Relaxed structures: CoNiSi4

In CoNiSi4, a fraction x of the Co atoms was replaced by Ir. Every composition used one cell of 12 atoms with 2 of these sites, and the atoms and the lattice relaxed.

CoNiSi4 (C2/m), relaxed in LDA (VASP):
{"group": "C2/m", "cell": {"a": 6.5, "b": 3.747, "c": 6.508, "beta": 109.52}, "sites": [["Co", "2a", 0, 0, 0], ["Ni", "2d", 0, 0.5, 0.5], ["Si", "4i", 0.1231, 0, 0.3692], ["Si", "4i", 0.1268, 0.5, 0.8804]]}

IrNiSi4 (C2/m), relaxed in LDA (VASP):
{"group": "C2/m", "cell": {"a": 6.751, "b": 3.905, "c": 6.762, "beta": 109.27}, "sites": [["Ir", "2a", 0, 0, 0], ["Ni", "2d", 0, 0.5, 0.5], ["Si", "4i", 0.121, 0.5, 0.8629], ["Si", "4i", 0.128, 0, 0.3837]]}
